Relaxed structures: RuRh2Pt

Films of RuRh2Pt with (110) faces were cut to different thicknesses. Each has the bulk's composition, and bare surfaces. The in-plane lattice was held at the bulk's, and all atoms relaxed.

RuRh2Pt (P4mm), relaxed in PBEsol (GPAW):
{"group": "P4mm", "cell": {"a": 2.689, "c": 7.681}, "sites": [["Pt", "1b", 0.5, 0.5, 0.7475], ["Rh", "1a", 0, 0, 0.4869], ["Rh", "1b", 0.5, 0.5, 0.2377], ["Ru", "1a", 0, 0, 0.9996]]}

The (110) surface of RuRh2Pt (P4mm), 3.8 Å film, relaxed in r2SCAN (VASP):
8
Lattice="7.723 0 0 0 3.8201 0 0 0 14.8985" pbc="T T F"
Pt 2.024 0 6.491
Rh 3.926 1.91 6.527
Rh 5.801 0 6.6
Ru 0.052 1.91 6.718
Ru 0.052 0 8.181
Rh 5.801 1.91 8.299
Rh 3.926 0 8.372
Pt 2.024 1.91 8.408

The (110) surface of RuRh2Pt (P4mm), 3.8 Å film, relaxed in PBEsol (GPAW):
8
Lattice="7.6806 0 0 0 3.8031 0 0 0 14.8985" pbc="T T F"
Pt 2.001 0 6.5
Rh 3.904 1.902 6.535
Rh 5.782 0 6.595
Ru 0.05 1.902 6.704
Ru 0.05 0 8.194
Rh 5.782 1.902 8.304
Rh 3.904 0 8.363
Pt 2.001 1.902 8.399

The (110) surface of RuRh2Pt (P4mm), 5.7 Å film, relaxed in r2SCAN (VASP):
12
Lattice="7.723 0 0 0 3.8201 0 0 0 16.7971" pbc="T T F"
Pt 1.956 0 6.512
Rh 3.948 1.91 6.542
Rh 5.873 0 6.594
Ru 0.024 1.91 6.597
Ru 0.007 0 8.399
Rh 3.947 0 8.399
Pt 1.97 1.91 8.399
Rh 5.886 1.91 8.399
Rh 5.873 0 10.204
Ru 0.024 1.91 10.2
Pt 1.956 0 10.285
Rh 3.948 1.91 10.255

The (110) surface of RuRh2Pt (P4mm), 5.7 Å film, relaxed in PBEsol (GPAW):
12
Lattice="7.6806 0 0 0 3.8031 0 0 0 16.7971" pbc="T T F"
Pt 1.945 0 6.522
Rh 3.925 1.902 6.545
Rh 5.841 0 6.597
Ru 0.024 1.902 6.603
Ru 0.011 0 8.399
Rh 3.924 0 8.399
Pt 1.958 1.902 8.399
Rh 5.85 1.902 8.399
Rh 5.841 0 10.2
Ru 0.024 1.902 10.194
Pt 1.945 0 10.275
Rh 3.925 1.902 10.252

The (110) surface of RuRh2Pt (P4mm), 7.6 Å film, relaxed in r2SCAN (VASP):
16
Lattice="7.723 0 0 0 3.8201 0 0 0 18.6956" pbc="T T F"
Pt 1.979 0 6.492
Rh 3.948 1.91 6.529
Rh 5.827 0 6.571
Ru 0.022 1.91 6.589
Ru 0.011 0 8.244
Rh 3.957 0 8.403
Pt 1.956 1.91 8.401
Rh 5.906 1.91 8.4
Pt 1.956 0 10.295
Rh 5.906 0 10.296
Rh 3.957 1.91 10.292
Ru 0.011 1.91 10.451
Ru 0.022 0 12.107
Rh 5.827 1.91 12.125
Rh 3.948 0 12.166
Pt 1.979 1.91 12.204

The (110) surface of RuRh2Pt (P4mm), 7.6 Å film, relaxed in PBEsol (GPAW):
16
Lattice="7.6806 0 0 0 3.8031 0 0 0 18.6956" pbc="T T F"
Pt 1.959 0 6.507
Rh 3.924 1.902 6.538
Rh 5.813 0 6.58
Ru 0.023 1.902 6.604
Ru 0.015 0 8.284
Rh 3.932 0 8.396
Pt 1.946 1.902 8.402
Rh 5.865 1.902 8.401
Pt 1.946 0 10.293
Rh 5.865 0 10.294
Rh 3.932 1.902 10.3
Ru 0.015 1.902 10.412
Ru 0.023 0 12.092
Rh 5.813 1.902 12.115
Rh 3.924 0 12.157
Pt 1.959 1.902 12.189
